Crystal record: BSbO4 (F-43m)

BSbO4 was derived from BNbO4 (I-4) by replacing Nb by Sb.

Structure relaxed by r2SCAN in our DFT code. Also run on that structure: the hybrid HSE06 (VASP) and the hybrid HISS+SOC (our DFT code). Relaxed separately: PBEsol (VASP).

Computing times, on virtual CPUs of a shared Intel Xeon server
Method | k-points | One run
r2SCAN (our DFT code) | 6×6×6 | 35 s on 1 CPU
PBEsol (VASP) | 6×6×6 | not given
r2SCAN (our DFT code, second run) | 6×6×6 | 19 s on 1 CPU
MS0 (VASP) | 6×6×6 | not given
HSE06 (VASP) | 4×4×4 | not given
HISS+SOC (our DFT code) | 4×4×4 | 2.3 min on 2 CPUs
RPA@r2SCAN (VASP) | n/a | not given
HSE06+BSE (VASP) | 7×7×7 | not given
One run is the wall time to compute the 6-atom cell from scratch, at fixed geometry with those k-points, plus any analysis of its bands, orbitals and charges, which differs between methods. The time of a method with +BSE in its name includes its semilocal bands and screening, but not the run whose gap it borrows. The RPA's time for a cell covers about twenty starts of its program, on the primitive cell and several k-meshes, which count as one run.

A machine-learned potential finds that this structure, once disturbed, distorts and gains at least 211 meV per atom. HISS is a doubly range-separated hybrid on PBE, with exact exchange only at middle range.

Band gap (eV): r2SCAN gives 3.02, HSE06 gives 4.25, PBEsol gives 2.02, HISS+SOC gives 5.44
Formation energy (eV/atom): r2SCAN gives −1.511, PBEsol gives −1.463
Volume per atom (Å³): r2SCAN gives 18.14, PBEsol gives 18.46
Mean static permittivity: r2SCAN gives 5.7, PBEsol gives 6.5
Bulk modulus (GPa): PBEsol gives 126
Harmonic-mean electron mass (m_e): r2SCAN gives 0.535, PBEsol gives 0.504
Long-wavelength refractive index: r2SCAN gives 1.59, PBEsol gives 1.69
Shear modulus (GPa): PBEsol gives 22
Debye temperature from elasticity (K): PBEsol gives 351

In r2SCAN the gap is nearly direct; the valence edge is mainly O p; the conduction edge is mainly Sb s and O s. In our DFT code, PBEsol gives a band gap of 2.20 eV (while in VASP it gives 2.02 eV). Excitons were added by the Bethe-Salpeter equation (HSE06+BSE, in VASP), on r2SCAN bands moved rigidly to the gap of HSE06. In tests, such excitons' binding energies lay 10 to 90% above those of published calculations. The ions are held still. In a polar crystal their screening weakens the real binding, at times severalfold if it is well under 1 eV. The equation's k-mesh and limited bands can put its refractive index 5% off, or 10% near the absorption edge. HSE06's gap is often 1 to 3 eV too narrow in a wide-gap crystal, and about 1 eV in a thin film, which puts the excitons too low by as much, and an index up to 15% too high. In HSE06+BSE, the lowest direct exciton's binding energy is 1.61 eV, the lowest bright exciton's energy is 3.47 eV and the mean refractive index at 589 nm is 1.71. The binding energy counts from the smallest direct gap, and that exciton is dark or weak.

At 0 K, r2SCAN finds it unstable, with imaginary vibration at the zone centre (down to 192i cm⁻¹). The RPA's numerical error is about 5 meV per atom in a crystal with a clear gap and 15 in one without, or at times three times that, so it doesn't resolve smaller differences. In RPA@r2SCAN (VASP), at the r2SCAN geometry, this crystal's formation energy from the elements is −1.506 eV/atom.

The crystal is cubic (F-43m). Its primitive cell in POSCAR format:
BSbO4
1.0
2.6795 -2.6795 3.7894
-2.6795 2.6795 3.7894
-2.6795 -2.6795 -3.7894
B O Sb
1 4 1
Direct
0.25 0.75 0.5
0.1391 0.4174 0.2783
0.5826 0.8609 0.7217
0.1391 0.8609 0.7217
0.1391 0.8609 0.2783
0 0 0

B has 4 O at 1.46 Å; Sb has 4 O at 1.83 Å.